Magnetic moments of DyFeO3 (Pnma)

The starting structure is Materials Project mp-22283.

Method
VASP relaxed the atoms and the lattice in PBE+U, with PBE PAW potentials (O, Fe_pv, Dy_3), a 520 eV cutoff, Gaussian smearing of 0.05 eV, U = 5.3 eV on Fe d and 4×3×4 k-points along the computed cell's own vectors. r2SCAN was run once at that geometry, with no U, from the same starting spins. The spins are collinear and spin–orbit coupling is left out, so no moment has an orbital part. An atom's moment is the part within a sphere round it, so the atoms' moments needn't add up to the cell's. In a test, such moments on V to Ni lay typically 0.2 to 0.4 μB from measured ordered moments. In a test, a search of spin orders like the one below ended with antiparallel spins for three in four known antiferromagnets, and with parallel ones for seven in eight ferromagnets.

Computing times, on virtual CPUs of a shared server
Method | k-points | Work | Runs | Total CPU time
PBE+U (VASP) | 4×3×4 | 1 cell of 20 atoms, relaxed | 6 | 65 min
r2SCAN (VASP) | 4×3×4 | 1 cell of 20 atoms, fixed geometry | 1 | 29 min
A total includes any relaxation, mostly from another method's geometry, and further runs for band edges, spin states, other properties or references, whose cells and meshes can differ.

The 4f electrons of Dy are frozen in the core, as in Dy³⁺, so no computed moment includes theirs. By Hund's rules the free ion has 10 μB, from spin and orbit together, and a crystal's field can lower that. The PBE+U formation energy is against the pure elements, each relaxed by the same method but with no U on Fe. It includes the fitted corrections of Wang et al. (2021) that the Materials Project uses: −0.687 eV for each O and −2.256 eV for each Fe. In a test on known compounds, such values lay typically 0.05 eV per atom from measured enthalpies, and over 0.18 in one case of ten. It doesn't show whether the crystal is stable against other compounds.

Results
Property | Method and value
Net spin moment of the 20-atom cell, without the 4f electrons of Dy | PBE+U gives 0.00 μB, r2SCAN gives 0.00 μB
Formation energy | PBE+U gives −2.898 eV/atom
Volume | PBE+U gives 11.53 Å³ per atom

In PBE+U the state given has antiparallel spins that cancel, and a gap at the computed k-points. Its spins started with sizes of 5 μB on Fe. The crystal was first relaxed from a start with parallel spins, and two other patterns of signs were then tried at that geometry. The lower lay 170 meV per atom of Fe below the first state, so it was relaxed in its turn and is the one given. The first had parallel spins, with a net moment of 20.00 μB for this cell. An order that wasn't tried may lie lower. The relaxation kept the symmetry of the atoms and their starting spins. Any distortions of under 0.02 Å were then averaged out.

Structure
The crystal is orthorhombic (Pnma). Its 20-atom cell in JSON:
{"lattice_angstrom": [[5.6313, 0.0, 0.0], [0.0, 7.6955, 0.0], [0.0, 0.0, 5.3195]], "species": ["O", "O", "O", "O", "O", "O", "O", "O", "O", "O", "O", "O", "Fe", "Fe", "Fe", "Fe", "Dy", "Dy", "Dy", "Dy"], "fractional": [[0.6959, 0.559, 0.3064], [0.8041, 0.441, 0.8064], [0.1959, 0.941, 0.1936], [0.3041, 0.059, 0.6936], [0.3041, 0.441, 0.6936], [0.1959, 0.559, 0.1936], [0.8041, 0.059, 0.8064], [0.6959, 0.941, 0.3064], [0.4585, 0.25, 0.1144], [0.0415, 0.75, 0.6144], [0.9585, 0.25, 0.3856], [0.5415, 0.75, 0.8856], [0.0, 0.5, 0.5], [0.5, 0.5, 0.0], [0.5, 0.0, 0.0], [0.0, 0.0, 0.5], [0.9319, 0.75, 0.0195], [0.5681, 0.25, 0.5195], [0.4319, 0.75, 0.4805], [0.0681, 0.25, 0.9805]]}

Spin moments in μB, without the 4f electrons of Dy, in the same order of atoms:
PBE+U: −0.01 0.01 −0.01 0.01 −0.01 0.01 −0.01 0.01 0.00 0.00 0.00 0.00 4.22 −4.22 4.22 −4.22 0.00 0.00 0.00 0.00
r2SCAN: −0.01 0.01 −0.01 0.01 −0.01 0.01 −0.01 0.01 0.00 0.00 0.00 0.00 4.01 −4.01 4.01 −4.01 0.00 0.00 0.00 0.00

Experiment
The measured lattice constant c is 5.3009 Å at 293 K (Streltsov and Ishizawa, 1999; one of 2 reports), while PBE+U gives 5.320 Å. The measured lattice constant a is 5.5957 Å at 293 K (Streltsov and Ishizawa, 1999; one of 2 reports), while PBE+U gives 5.631 Å. The measured lattice constant b is 7.624 Å at 300 K (Biswas et al., 2022; one of 2 reports), while PBE+U gives 7.696 Å. The measured magnetic order is antiferromagnetic (Biswas et al., 2022; one of 2 reports). The measured formation enthalpy is −2.839 eV/atom at 298 K (quoted by Petrov, 2015; it is an enthalpy at finite temperature), while PBE+U gives −2.898 eV/atom.